Relaxed structures: SrC2

One point defect at a time was put into SrC2: C vacancy; Sr vacancy; H interstitial. The perfect cell has 24 atoms. Its lattice was held, and the atoms relaxed.

A neutral C vacancy in SrC2 (I4/mmm), 24-atom cell, spin-polarized, relaxed in PBE (GPAW):
{"group": "I4mm", "cell": {"a": 8.236, "c": 13.612}, "sites": [["C", "2a", 0, 0, 0.2281], ["C", "2a", 0, 0, 0.7093], ["C", "2a", 0, 0, 0.8023], ["C", "4b", 0, 0.5, 0.2], ["C", "4b", 0, 0.5, 0.2927], ["C", "8c", 0.2361, 0.2361, 0.4516], ["C", "8c", 0.2434, 0.2434, 0.0427], ["Sr", "2a", 0, 0, 0.0143], ["Sr", "2a", 0, 0, 0.5049], ["Sr", "4b", 0, 0.5, 0.4963], ["Sr", "8c", 0.2444, 0.2444, 0.2474]]}

A neutral H interstitial in SrC2 (I4/mmm), 24-atom cell, relaxed in PBE (GPAW):
25
Lattice="8.2359 0 0 0 8.2359 0 4.1179 4.1179 6.8062" pbc="T T T"
C 5.952 1.889 0.638
C 2.006 2.054 0.588
C 6.117 6.179 0.588
C 1.993 6.166 0.729
H 5.43 1.367 1.467
C 8.193 4.13 2.726
C 4.203 8.376 2.698
C 4.143 4.093 2.753
C 8.156 8.315 2.753
Sr 2.045 2.1 3.355
Sr 6.163 6.218 3.355
Sr 10.288 6.225 3.437
Sr 6.207 10.38 3.634
C 4.116 4.171 4.017
C 8.227 4.164 3.992
C 4.132 8.304 3.962
C 8.234 8.289 4.017
C 6.137 6.184 6.128
C 10.247 10.31 6.128
C 10.267 6.204 6.215
C 6.126 10.299 6.27
Sr 8.1 12.273 6.714
Sr 8.161 8.272 6.789
Sr 12.318 8.255 6.771
Sr 12.335 12.333 6.789
